Crystal record: Cu2SnSb (R3m)

This crystal was built from Au2SnSb (R3m) by replacing Au by Cu.

How was it computed?
We optimised the atoms and lattice with plane-wave r2SCAN in our DFT code, keeping the symmetry. For comparison we relaxed it with PBEsol (our DFT code).

Computing times, on virtual CPUs of a shared Intel Xeon server
Method | k-points | One run
r2SCAN (our DFT code) | 10×10×10 | 97 s on 1 CPU
PBEsol (our DFT code) | 10×10×10 | 80 s on 1 CPU
r2SCAN+SOC (our DFT code) | 10×10×10 | 3.6 min on 1 CPU
MS1 (VASP) | 10×10×10 | not given
HISS (our DFT code) | 8×8×8 | 2 min on 4 CPUs
HSE06 (our DFT code) | 8×8×8 | 1.8 min on 4 CPUs
One run is the wall time to compute the 4-atom cell from scratch, at fixed geometry with those k-points, plus any analysis of its bands, orbitals and charges, which differs between methods.

The plasma energy is the unscreened one, from the bands' slopes on the Fermi surface, which was sampled on a fine grid of its own, and not on the k-mesh. It is not the plasmon's energy, which is shifted by transitions between bands. Among metals that have been measured, Drude fits to optical data mostly come within 10% of such values for simple and noble metals. They are up to about 40% lower for transition metals and their compounds, and lower still for strongly correlated ones. The mean over directions is a root mean square. The product ρλ of resistivity and mean free path follows from the Fermi surface alone, which was sampled on a fine grid of its own, and not on the k-mesh. It assumes one mean free path λ for all electrons, and gives neither ρ nor λ by itself. The smaller it is, the less resistivity a thin film's or wire's surfaces add. As a guide to real films it is rough: among metals that have been measured, fits to resistivity against thickness match it for some, and are larger for most, at times tenfold. The mean over directions is a harmonic one.

Where are the atoms?
The crystal is trigonal (R3m). Its primitive cell in POSCAR format:
Cu2SnSb
1.0
-4.0542 0 0
2.0271 -3.511 0
2.0271 1.1703 5.591
Sn Sb Cu
1 1 2
Direct
0.178 0.589 0.7669
0.8238 0.4119 0.2357
0.9931 0.9965 0.9896
0.6784 0.8392 0.5176

What is known of its stability?
At 0 K, PBEsol finds no imaginary vibration in a supercell of 256 atoms. In r2SCAN it is unstable against its elements.

What does the calculation predict?
Method | Formation energy (eV/atom) | Volume per atom (Å³) | Drude plasma energy (mean over directions), in eV | Resistivity times mean free path, ρλ (mean over directions), in 10⁻¹⁶ Ω m²
r2SCAN | 0.169 | 19.90 | 7.28 | 9.5
PBEsol | 0.124 | 19.41 | 7.43 | 9.1

It has no band gap in r2SCAN, and the states at the Fermi level are mainly Sb p and Sn p. It has none in HISS or HSE06 either.